Relaxed structures: WMo7N8

A uniaxial stress strained WMo7N8 along [1-100]. Positive strain is tensile. The atoms and the rest of the lattice relaxed, so that the only stress is the imposed one.

WMo7N8 (P-6m2), -1% uniaxial strain along [1-100], relaxed in PBEsol:
{"group": "Amm2", "cell": {"a": 22.684, "b": 2.841, "c": 4.858}, "sites": [["Mo", "2b", 0.5, 0, 0.9993], ["Mo", "4c", 0.1263, 0, 0.9998], ["Mo", "4c", 0.2505, 0, 0.0007], ["Mo", "4c", 0.3753, 0, 0], ["N", "4c", 0.0596, 0, 0.6654], ["N", "4c", 0.1898, 0, 0.3347], ["N", "4c", 0.3107, 0, 0.3348], ["N", "4c", 0.4397, 0, 0.6651], ["W", "2a", 0, 0, 0.9995]]}

WMo7N8 (P-6m2), -2% uniaxial strain along [1-100], relaxed in PBEsol:
{"group": "Amm2", "cell": {"a": 22.725, "b": 2.85, "c": 4.809}, "sites": [["Mo", "2b", 0.5, 0, 0.9986], ["Mo", "4c", 0.1263, 0, 0.9996], ["Mo", "4c", 0.2505, 0, 0.0013], ["Mo", "4c", 0.3753, 0, 0.0002], ["N", "4c", 0.0596, 0, 0.664], ["N", "4c", 0.1898, 0, 0.3362], ["N", "4c", 0.3107, 0, 0.3363], ["N", "4c", 0.4397, 0, 0.6636], ["W", "2a", 0, 0, 0.999]]}

WMo7N8 (P-6m2), -3% uniaxial strain along [1-100], relaxed in PBEsol:
{"group": "Amm2", "cell": {"a": 22.766, "b": 2.86, "c": 4.76}, "sites": [["Mo", "2b", 0.5, 0, 0.998], ["Mo", "4c", 0.1263, 0, 0.9993], ["Mo", "4c", 0.2505, 0, 0.0019], ["Mo", "4c", 0.3753, 0, 0.0002], ["N", "4c", 0.0596, 0, 0.6626], ["N", "4c", 0.1898, 0, 0.3377], ["N", "4c", 0.3108, 0, 0.338], ["N", "4c", 0.4397, 0, 0.662], ["W", "2a", 0, 0, 0.9985]]}

WMo7N8 (P-6m2), -3% uniaxial strain along [1-100], other dimensions held, relaxed in PBEsol:
{"group": "Amm2", "cell": {"a": 22.642, "b": 2.833, "c": 4.76}, "sites": [["Mo", "2b", 0.5, 0, 0.9985], ["Mo", "4c", 0.1262, 0, 0.9995], ["Mo", "4c", 0.2505, 0, 0.0015], ["Mo", "4c", 0.3753, 0, 0.0002], ["N", "4c", 0.0598, 0, 0.6633], ["N", "4c", 0.1897, 0, 0.3369], ["N", "4c", 0.3108, 0, 0.3371], ["N", "4c", 0.4396, 0, 0.663], ["W", "2a", 0, 0, 0.9988]]}
